Relaxed structures: CsReO4

In CsReO4, every Cs atom was replaced by Na, K or Rb. Each began in the structure of CsReO4, and the atoms and the lattice relaxed within its symmetry.

CsReO4 (I41/amd), relaxed in r2SCAN+rVV10 (VASP):
{"group": "I4_1/amd", "origin": 2, "cell": {"a": 5.812, "c": 14.654}, "sites": [["Cs", "4b", 0, 0.25, 0.375], ["O", "16h", 0, 0.0042, 0.8071], ["Re", "4a", 0, 0.25, 0.875]]}

CsReO4 (I41/amd), relaxed in vdW-DF (SIESTA):
{"group": "I4_1/amd", "origin": 2, "cell": {"a": 6.013, "c": 15.017}, "sites": [["Cs", "4a", 0, 0.25, 0.875], ["O", "16h", 0, 0.0098, 0.308], ["Re", "4b", 0, 0.25, 0.375]]}

NaReO4 (I41/amd), unstable to distortion according to a learned potential, relaxed in r2SCAN+rVV10 (VASP):
{"group": "I4_1/amd", "origin": 2, "cell": {"a": 5.961, "c": 10.653}, "sites": [["Na", "4b", 0, 0.25, 0.375], ["O", "16h", 0, 0.0118, 0.7808], ["Re", "4a", 0, 0.25, 0.875]]}

NaReO4 (I41/amd), unstable to distortion according to a learned potential, relaxed in vdW-DF (SIESTA):
{"group": "I4_1/amd", "origin": 2, "cell": {"a": 6.238, "c": 10.816}, "sites": [["Na", "4a", 0, 0.25, 0.875], ["O", "16h", 0, 0.0194, 0.2814], ["Re", "4b", 0, 0.25, 0.375]]}
